Relaxed structures: NbWS3Te

One point defect at a time was put into NbWS3Te: S vacancy (site 2 of 3); Nb-on-W antisite; Te-on-W antisite. The perfect cell has 36 atoms. Its lattice was held, and the atoms relaxed.

A neutral S vacancy (site 2 of 3) in NbWS3Te (Pm), 36-atom cell, relaxed in r2SCAN+D3(BJ):
35
Lattice="-5.7883 6.6962 -0.0584 -1.8626 -6.6962 6.3442 3.9257 6.6962 6.4026" pbc="T T T"
Nb -5.752 6.719 0.003
S -1.919 3.384 1.535
S 0.967 1.686 1.615
S -4.86 5.08 1.602
Te -3.81 -0.02 4.491
Te -3.786 3.326 4.467
Te -3.734 6.713 4.463
Te 2.009 3.37 4.559
S -6.668 1.672 4.792
S -0.844 -1.682 4.852
S -0.81 1.666 4.87
S -0.851 5.015 4.885
Nb -1.803 -3.351 6.389
W -4.856 -1.703 6.391
Nb -1.762 -0.014 6.393
W -4.848 1.673 6.359
W 1.026 1.658 6.447
Nb -1.772 3.336 6.397
W -4.795 5.025 6.35
W 0.958 5.061 6.473
Nb -1.858 6.574 6.465
W 1.111 8.383 6.541
Nb -1.866 10.168 6.469
S -0.892 8.373 7.676
S -3.826 -0.005 7.775
S -3.83 3.329 7.784
S -0.872 -1.695 7.941
S -0.869 1.657 7.948
S 1.936 3.375 7.924
S -3.838 6.655 7.868
S -0.926 4.981 8.012
S 1.991 6.701 7.96
Te 0.026 0.038 10.902
Te 0.037 3.328 10.898
S -2.756 5.036 11.226

A neutral S vacancy (site 2 of 3) in NbWS3Te (Pm), 36-atom cell, relaxed in rVV10:
35
Lattice="-5.8672 6.7926 -0.0685 -1.8775 -6.7926 6.4027 3.9896 6.7926 6.4712" pbc="T T T"
Nb -5.831 6.814 -0.007
S -1.954 3.427 1.549
S 0.972 1.711 1.637
S -4.927 5.155 1.62
Te -3.848 -0.019 4.508
Te -3.823 3.379 4.484
Te -3.754 6.813 4.491
Te 2.067 3.411 4.592
S -6.749 1.697 4.822
S -0.846 -1.703 4.889
S -0.809 1.688 4.907
S -0.846 5.086 4.928
Nb -1.821 -3.393 6.446
W -4.91 -1.728 6.447
W -4.903 1.7 6.413
W -4.857 5.099 6.406
Nb -1.779 -0.013 6.45
W 1.046 1.684 6.516
Nb -1.786 3.378 6.455
W 0.987 5.13 6.541
Nb -1.852 6.68 6.531
Nb -1.871 10.308 6.539
W 1.113 8.498 6.6
S -0.902 8.497 7.796
S -3.868 -0.002 7.852
S -3.871 3.382 7.86
S -3.876 6.754 7.94
S -0.883 -1.719 8.025
S -0.881 1.679 8.033
S 1.975 3.417 8.015
S 2.022 6.798 8.044
S -0.93 5.052 8.094
Te 0.049 0.036 10.987
Te 0.058 3.372 10.985
S -2.771 5.104 11.327

A neutral Nb-on-W antisite in NbWS3Te (Pm), 36-atom cell, relaxed in r2SCAN+D3(BJ):
36
Lattice="-5.7883 6.6962 -0.0584 -1.8626 -6.6962 6.3442 3.9257 6.6962 6.4026" pbc="T T T"
Nb -5.698 6.707 0.008
S -1.964 3.354 1.465
S 0.962 1.675 1.635
S -4.816 5.045 1.581
Te -3.804 -0.004 4.486
Te -3.805 3.34 4.491
Te 2.018 3.37 4.549
Te -3.772 6.671 4.499
S -6.652 1.677 4.795
S -0.894 1.67 4.837
S -0.848 5.004 4.85
S -0.867 -1.672 4.858
S -0.866 8.372 4.867
Nb -1.772 -3.346 6.412
W -4.846 -1.671 6.377
Nb -1.798 -0.002 6.411
W -4.851 1.664 6.375
Nb -1.787 3.344 6.41
W -4.854 4.994 6.382
W 0.945 5.044 6.44
Nb -1.735 6.656 6.416
W 0.949 8.38 6.44
Nb -1.745 10.078 6.414
Nb 0.925 1.677 6.468
S -3.839 -0.006 7.809
S -3.838 3.336 7.807
S -3.788 6.644 7.816
S 2.007 3.398 7.88
S 1.964 6.713 7.87
S -0.908 -1.676 7.978
S -0.964 1.669 8.006
S -0.886 5.003 7.988
S -0.909 8.374 7.976
Te 0.127 0.012 10.897
Te 0.129 3.351 10.898
S -2.718 5.039 11.192

A neutral Nb-on-W antisite in NbWS3Te (Pm), 36-atom cell, relaxed in rVV10:
36
Lattice="-5.8672 6.7926 -0.0685 -1.8775 -6.7926 6.4027 3.9896 6.7926 6.4712" pbc="T T T"
Nb -5.779 6.803 -0.001
S -1.99 3.401 1.485
S -4.887 5.116 1.595
S 0.97 1.698 1.66
Te -3.84 -0.004 4.503
Te -3.842 3.388 4.505
Te -3.81 6.77 4.519
Te 2.058 3.417 4.578
S -6.731 1.701 4.827
S -0.867 -1.694 4.904
S -0.893 1.695 4.886
S -0.85 5.076 4.892
S -0.866 8.491 4.907
W -4.899 -1.696 6.433
W -4.903 1.689 6.431
W -4.901 5.063 6.44
Nb -1.789 -3.396 6.473
Nb -1.818 0.001 6.474
Nb 0.955 1.702 6.54
Nb -1.809 3.396 6.471
W 0.973 5.12 6.506
Nb -1.753 6.753 6.476
W 0.973 8.499 6.506
Nb -1.761 10.217 6.474
S -3.882 -0.007 7.889
S -3.88 3.381 7.89
S -3.833 6.741 7.893
S 2.041 3.448 7.968
S 2.003 6.81 7.96
S -0.913 -1.7 8.06
S -0.969 1.695 8.088
S -0.893 5.076 8.072
S -0.915 8.494 8.061
Te 0.156 0.012 10.982
Te 0.158 3.398 10.985
S -2.733 5.108 11.293

A neutral Te-on-W antisite in NbWS3Te (Pm), 36-atom cell, relaxed in r2SCAN+D3(BJ):
36
Lattice="-5.7883 6.6962 -0.0584 -1.8626 -6.6962 6.3442 3.9257 6.6962 6.4026" pbc="T T T"
S -1.972 3.367 1.451
S -4.785 5.084 1.546
Te -3.808 0.015 4.434
Te -3.841 3.378 4.418
Te -3.629 6.628 4.424
Te 2.081 3.506 4.504
S -6.643 1.703 4.775
S -0.853 -1.64 4.868
S -1.025 1.722 4.871
S -0.795 4.945 4.901
S -0.87 8.374 4.87
W -4.812 -1.661 6.333
Nb -7.567 0.023 6.305
W -4.833 1.694 6.342
Nb -1.8 -3.339 6.383
Nb -1.906 -0.038 6.421
Nb -1.955 3.35 6.427
W -4.814 4.986 6.397
Nb -1.699 6.628 6.419
W 0.977 8.404 6.411
Nb -1.716 10.131 6.384
W 1.061 5.15 6.468
Te 0.748 1.177 6.675
S -3.906 -0.009 7.81
S -0.904 -5.008 7.929
S -3.927 3.319 7.862
S 2.084 3.576 7.876
S 1.997 6.813 7.878
S -0.902 8.395 7.95
S -0.922 -1.694 7.97
S -0.806 4.938 7.969
S -3.57 6.43 8.042
S -1.232 1.683 8.133
Te 0.155 0.04 10.819
Te 0.15 3.357 10.85
S -2.682 5.062 11.156

A neutral Te-on-W antisite in NbWS3Te (Pm), 36-atom cell, relaxed in rVV10:
36
Lattice="-5.8672 6.7926 -0.0685 -1.8775 -6.7926 6.4027 3.9896 6.7926 6.4712" pbc="T T T"
S -1.995 3.416 1.471
S 0.965 1.712 1.61
S -4.852 5.161 1.561
Te -3.846 0.015 4.45
Te -3.88 3.431 4.432
Te -3.661 6.733 4.444
Te 2.122 3.536 4.539
S -6.724 1.727 4.799
S -0.855 -1.661 4.906
S -1.033 1.751 4.913
S -0.79 5.016 4.944
S -0.867 8.497 4.915
Nb -1.815 -3.389 6.439
W -4.866 -1.688 6.386
Nb -7.661 0.026 6.351
W -4.894 1.719 6.394
Nb -1.724 10.278 6.447
Nb -1.924 -0.039 6.479
Nb -1.973 3.399 6.484
W -4.873 5.061 6.451
W 1.091 5.222 6.539
Nb -1.707 6.723 6.48
W 1.004 8.524 6.48
Te 0.767 1.197 6.768
S -3.952 -0.01 7.883
S -3.976 3.368 7.935
S 2.134 3.638 7.972
S 2.039 6.911 7.969
S -0.906 8.517 8.037
S -0.933 -1.72 8.053
S -0.807 5.007 8.052
S -3.595 6.508 8.129
S -1.271 1.709 8.226
Te 0.181 0.036 10.904
Te 0.18 3.402 10.933
S -2.698 5.135 11.254
